Relaxed structures: In2Se3

In In2Se3, one In atom in 12 (5-fold site) was replaced by Zn or Cd. All runs used one cell of 30 atoms, in which the atoms and the lattice relaxed.

In2Se3 (P61), relaxed in PBEsol:
{"group": "P6_1", "cell": {"a": 7.149, "c": 19.428}, "sites": [["In", "6a", 0.0061, 0.6993, 0.4722], ["In", "6a", 0.0169, 0.3481, 0.3333], ["Se", "6a", 0.0352, 0.3728, 0.1193], ["Se", "6a", 0.0428, 0.3474, 0.4688], ["Se", "6a", 0.0788, 0.7364, 0.3277]]}

Zn substituting for In (5-fold site) in In2Se3 (P61), 1 in 12, relaxed in PBEsol (doubtful: the cells may differ in a second way, such as a distortion that only some of them made, so their differences needn't come from the stated change):
30
Lattice="7.1405 0.0174 -0.0285 -3.5554 6.1386 -0.0329 -0.0779 -0.1478 18.8817" pbc="T T T"
Se -1.199 2.217 2.355
Se -1.305 5.725 2.459
In 1.324 5.999 2.62
Se 2.865 3.936 2.95
In 1.263 1.924 3.074
Se 4.608 0.127 5.495
Se 1.452 1.742 5.717
In 2.543 4.154 5.876
Se -2.003 4.462 5.968
In -1.053 2.074 6.326
Zn -2.325 4.409 8.487
Se 2.39 4.123 8.661
Se -1.011 2.325 8.93
In 4.748 0.186 9.328
Se 2.156 0.334 9.336
Se 4.793 0.282 11.997
In 2.157 -0.059 12.064
Se 4.688 3.708 12.236
Se 0.588 2.003 12.439
In 2.146 4.062 12.485
Se -0.987 5.922 14.996
Se 2.021 4.231 15.146
In 4.628 3.852 15.16
In 0.98 1.811 15.307
Se 5.563 1.448 15.539
Se 4.333 3.847 17.999
Se 1.282 1.985 18.132
In 5.832 1.737 18.39
Se 1.281 5.481 18.659
In -1.291 5.808 18.675

Cd substituting for In (5-fold site) in In2Se3 (P61), 1 in 12, relaxed in PBEsol:
30
Lattice="7.1259 0.0069 -0.0286 -3.557 6.163 0.0387 -0.0777 0.0764 19.3386" pbc="T T T"
Se -1.059 2.291 2.315
Se -1.216 5.873 2.649
In 1.43 6.114 2.729
In 1.336 2.036 3.215
Se 2.951 4.049 3.176
Se 4.582 0.228 5.518
Se 1.403 1.834 5.841
In 2.475 4.262 6.042
Se -2.077 4.547 6.426
In -1.104 2.145 6.472
Se 2.023 4.088 8.79
Se -0.895 2.136 9.077
Cd -2.486 4.321 9.252
Se 2.079 0.601 9.536
In 4.628 0.172 9.554
Se 4.607 3.942 12.036
Se 4.737 0.38 12.208
In 2.089 0.16 12.279
Se 0.562 2.223 12.764
In 2.19 4.234 12.864
Se -1.093 6.037 15.209
Se 2.077 4.388 15.503
In 0.969 1.976 15.566
Se 5.538 1.697 15.967
In 4.602 4.105 16.072
Se 1.384 2.154 18.421
Se 4.412 4.088 18.713
In 5.937 1.918 18.777
Se 1.348 5.726 19.249
In -1.205 6.11 19.352
